Relaxed structures: TaZn2

A uniaxial stress strained TaZn2 along [111]. Positive strain is tensile. The atoms and the rest of the lattice relaxed, so that the only stress is the imposed one.

TaZn2 (Fd-3m), -1% uniaxial strain along [111], relaxed in PBE (GPAW):
{"group": "R-3m", "cell": {"a": 5.032, "c": 12.171}, "sites": [["Ta", "6c", 0, 0, 0.1247], ["Zn", "3b", 0, 0, 0.5], ["Zn", "9e", 0, 0.5, 0]]}

TaZn2 (Fd-3m), -0.5% uniaxial strain along [111], relaxed in PBE (GPAW):
{"group": "R-3m", "cell": {"a": 5.025, "c": 12.233}, "sites": [["Ta", "6c", 0, 0, 0.1248], ["Zn", "3b", 0, 0, 0.5], ["Zn", "9e", 0, 0.5, 0]]}

TaZn2 (Fd-3m), +0.5% uniaxial strain along [111], relaxed in PBE (GPAW):
{"group": "R-3m", "cell": {"a": 5.013, "c": 12.356}, "sites": [["Ta", "6c", 0, 0, 0.1252], ["Zn", "3b", 0, 0, 0.5], ["Zn", "9e", 0, 0.5, 0]]}

TaZn2 (Fd-3m), +1% uniaxial strain along [111], relaxed in PBE (GPAW):
{"group": "R-3m", "cell": {"a": 5.007, "c": 12.417}, "sites": [["Ta", "6c", 0, 0, 0.3747], ["Zn", "3a", 0, 0, 0], ["Zn", "9d", 0, 0.5, 0.5]]}

TaZn2 (Fd-3m), +1% uniaxial strain along [111], other dimensions held, relaxed in PBE (GPAW):
{"group": "R-3m", "cell": {"a": 5.019, "c": 12.417}, "sites": [["Ta", "6c", 0, 0, 0.3747], ["Zn", "3a", 0, 0, 0], ["Zn", "9d", 0, 0.5, 0.5]]}
